Relaxed structures: CoPtNi2Ge2

In CoPtNi2Ge2, a fraction x of the Ge atoms was replaced by Si. Every composition used one cell of 12 atoms with 4 of these sites, and the atoms and the lattice relaxed.

Co2Pt2Ni4SiGe3 (I4mm), relaxed in PBEsol (VASP):
{"group": "I4mm", "cell": {"a": 4.95, "c": 12.181}, "sites": [["Co", "2a", 0, 0, 0.1842], ["Co", "2a", 0, 0, 0.6772], ["Ge", "2a", 0, 0, 0.8693], ["Ge", "4b", 0, 0.5, 0.1265], ["Ni", "8c", 0.2478, 0.2478, 0.4998], ["Pt", "4b", 0, 0.5, 0.3222], ["Si", "2a", 0, 0, 0.3712]]}

CoPtNi2SiGe (Imm2), relaxed in PBEsol (VASP):
{"group": "Imm2", "cell": {"a": 4.923, "b": 4.935, "c": 12.08}, "sites": [["Co", "2a", 0, 0, 0.1822], ["Co", "2a", 0, 0, 0.676], ["Ge", "2a", 0, 0, 0.8699], ["Ge", "2b", 0, 0.5, 0.6272], ["Ni", "8e", 0.2497, 0.2461, 0.5021], ["Pt", "2b", 0, 0.5, 0.3158], ["Pt", "2b", 0, 0.5, 0.8232], ["Si", "2a", 0, 0, 0.3713], ["Si", "2b", 0, 0.5, 0.1246]]}

Co2Pt2Ni4Si3Ge (I4mm), relaxed in PBEsol (VASP):
{"group": "I4mm", "cell": {"a": 4.89, "c": 12.042}, "sites": [["Co", "4b", 0, 0.5, 0.1819], ["Ge", "2a", 0, 0, 0.627], ["Ni", "8c", 0.2484, 0.2484, 0.0001], ["Pt", "2a", 0, 0, 0.3171], ["Pt", "2a", 0, 0, 0.8237], ["Si", "2a", 0, 0, 0.1247], ["Si", "4b", 0, 0.5, 0.3709]]}
